Relaxed structures: PbSnSSe

In PbSnSSe, every Pb atom was replaced by Ge or Cd. Each began in the structure of PbSnSSe, and the atoms and the lattice relaxed within its symmetry.

PbSnSSe (Pmm2), unstable to distortion according to a learned potential, relaxed in r2SCAN+rVV10 (our DFT code):
{"group": "Pmm2", "cell": {"a": 4.19, "b": 4.236, "c": 11.749}, "sites": [["Pb", "1b", 0, 0.5, 0.3753], ["Pb", "1d", 0.5, 0.5, 0.8848], ["S", "1b", 0, 0.5, 0.1436], ["S", "1c", 0.5, 0, 0.3474], ["Se", "1a", 0, 0, 0.8518], ["Se", "1d", 0.5, 0.5, 0.6385], ["Sn", "1a", 0, 0, 0.6252], ["Sn", "1c", 0.5, 0, 0.1334]]}

PbSnSSe (Pmm2), unstable to distortion according to a learned potential, relaxed in rVV10 (our DFT code):
{"group": "Pmm2", "cell": {"a": 4.258, "b": 4.34, "c": 11.929}, "sites": [["Pb", "1b", 0, 0.5, 0.3729], ["Pb", "1d", 0.5, 0.5, 0.8826], ["S", "1b", 0, 0.5, 0.1413], ["S", "1c", 0.5, 0, 0.3505], ["Se", "1a", 0, 0, 0.8561], ["Se", "1d", 0.5, 0.5, 0.6356], ["Sn", "1a", 0, 0, 0.6266], ["Sn", "1c", 0.5, 0, 0.1345]]}

PbSnSSe (Pmm2), unstable to distortion according to a learned potential, relaxed in LDA (SIESTA):
{"group": "Pmm2", "cell": {"a": 4.125, "b": 4.22, "c": 11.423}, "sites": [["Pb", "1b", 0, 0.5, 0.3783], ["Pb", "1d", 0.5, 0.5, 0.8918], ["S", "1b", 0, 0.5, 0.1363], ["S", "1c", 0.5, 0, 0.3536], ["Se", "1a", 0, 0, 0.8551], ["Se", "1d", 0.5, 0.5, 0.6341], ["Sn", "1a", 0, 0, 0.6198], ["Sn", "1c", 0.5, 0, 0.1309]]}

GeSnSSe (Pmm2), unstable to distortion according to a learned potential, relaxed in r2SCAN+rVV10 (our DFT code):
{"group": "Pmm2", "cell": {"a": 4.043, "b": 4.063, "c": 11.325}, "sites": [["Ge", "1c", 0.5, 0, 0.6376], ["Ge", "1d", 0.5, 0.5, 0.1303], ["S", "1b", 0, 0.5, 0.6451], ["S", "1c", 0.5, 0, 0.8427], ["Se", "1a", 0, 0, 0.1394], ["Se", "1d", 0.5, 0.5, 0.3491], ["Sn", "1a", 0, 0, 0.3832], ["Sn", "1b", 0, 0.5, 0.8726]]}

GeSnSSe (Pmm2), unstable to distortion according to a learned potential, relaxed in rVV10 (our DFT code):
{"group": "Pmm2", "cell": {"a": 4.143, "b": 4.161, "c": 11.535}, "sites": [["Ge", "1b", 0, 0.5, 0.3605], ["Ge", "1d", 0.5, 0.5, 0.867], ["S", "1b", 0, 0.5, 0.1551], ["S", "1c", 0.5, 0, 0.3577], ["Se", "1a", 0, 0, 0.8642], ["Se", "1d", 0.5, 0.5, 0.6469], ["Sn", "1a", 0, 0, 0.619], ["Sn", "1c", 0.5, 0, 0.1296]]}

GeSnSSe (Pmm2), unstable to distortion according to a learned potential, relaxed in LDA (SIESTA):
{"group": "Pmm2", "cell": {"a": 4.0, "b": 4.004, "c": 11.002}, "sites": [["Ge", "1c", 0.5, 0, 0.6335], ["Ge", "1d", 0.5, 0.5, 0.1197], ["S", "1b", 0, 0.5, 0.6391], ["S", "1c", 0.5, 0, 0.8479], ["Se", "1a", 0, 0, 0.1366], ["Se", "1d", 0.5, 0.5, 0.348], ["Sn", "1a", 0, 0, 0.3957], ["Sn", "1b", 0, 0.5, 0.8794]]}

CdSnSSe (Pmm2), unstable to distortion according to a learned potential, relaxed in r2SCAN+rVV10 (our DFT code):
{"group": "Pmm2", "cell": {"a": 3.978, "b": 4.056, "c": 11.907}, "sites": [["Cd", "1b", 0, 0.5, 0.361], ["Cd", "1d", 0.5, 0.5, 0.8604], ["S", "1b", 0, 0.5, 0.1474], ["S", "1c", 0.5, 0, 0.3614], ["Se", "1a", 0, 0, 0.869], ["Se", "1d", 0.5, 0.5, 0.6277], ["Sn", "1a", 0, 0, 0.6344], ["Sn", "1c", 0.5, 0, 0.1387]]}

CdSnSSe (Pmm2), unstable to distortion according to a learned potential, relaxed in rVV10 (our DFT code):
{"group": "Pmm2", "cell": {"a": 4.04, "b": 4.157, "c": 12.14}, "sites": [["Cd", "1b", 0, 0.5, 0.3586], ["Cd", "1d", 0.5, 0.5, 0.8572], ["S", "1b", 0, 0.5, 0.146], ["S", "1c", 0.5, 0, 0.3638], ["Se", "1a", 0, 0, 0.8738], ["Se", "1d", 0.5, 0.5, 0.6244], ["Sn", "1a", 0, 0, 0.6366], ["Sn", "1c", 0.5, 0, 0.1395]]}

CdSnSSe (Pmm2), unstable to distortion according to a learned potential, relaxed in LDA (SIESTA):
{"group": "Pmm2", "cell": {"a": 3.831, "b": 4.127, "c": 11.309}, "sites": [["Cd", "1b", 0, 0.5, 0.3624], ["Cd", "1d", 0.5, 0.5, 0.8649], ["S", "1b", 0, 0.5, 0.137], ["S", "1c", 0.5, 0, 0.3715], ["Se", "1a", 0, 0, 0.8783], ["Se", "1d", 0.5, 0.5, 0.6213], ["Sn", "1a", 0, 0, 0.6293], ["Sn", "1c", 0.5, 0, 0.1354]]}

CdSnSSe (Pmm2), held on the lattice of PbSnSSe, relaxed in r2SCAN+rVV10 (our DFT code):
{"group": "Pmm2", "cell": {"a": 4.188, "b": 4.235, "c": 11.788}, "sites": [["Cd", "1b", 0, 0.5, 0.3599], ["Cd", "1d", 0.5, 0.5, 0.857], ["S", "1b", 0, 0.5, 0.1477], ["S", "1c", 0.5, 0, 0.3629], ["Se", "1a", 0, 0, 0.8668], ["Se", "1d", 0.5, 0.5, 0.6302], ["Sn", "1a", 0, 0, 0.6328], ["Sn", "1c", 0.5, 0, 0.1427]]}

CdSnSSe (Pmm2), held on the lattice of PbSnSSe, relaxed in rVV10 (our DFT code):
{"group": "Pmm2", "cell": {"a": 4.256, "b": 4.339, "c": 11.972}, "sites": [["Cd", "1b", 0, 0.5, 0.3581], ["Cd", "1d", 0.5, 0.5, 0.8551], ["S", "1b", 0, 0.5, 0.1465], ["S", "1c", 0.5, 0, 0.3654], ["Se", "1a", 0, 0, 0.871], ["Se", "1d", 0.5, 0.5, 0.6273], ["Sn", "1a", 0, 0, 0.6336], ["Sn", "1c", 0.5, 0, 0.1428]]}

CdSnSSe (Pmm2), held on the lattice of PbSnSSe, relaxed in LDA (SIESTA):
{"group": "Pmm2", "cell": {"a": 4.122, "b": 4.219, "c": 11.47}, "sites": [["Cd", "1b", 0, 0.5, 0.3613], ["Cd", "1d", 0.5, 0.5, 0.8581], ["S", "1b", 0, 0.5, 0.1435], ["S", "1c", 0.5, 0, 0.3697], ["Se", "1a", 0, 0, 0.8748], ["Se", "1d", 0.5, 0.5, 0.6237], ["Sn", "1a", 0, 0, 0.6298], ["Sn", "1c", 0.5, 0, 0.1391]]}
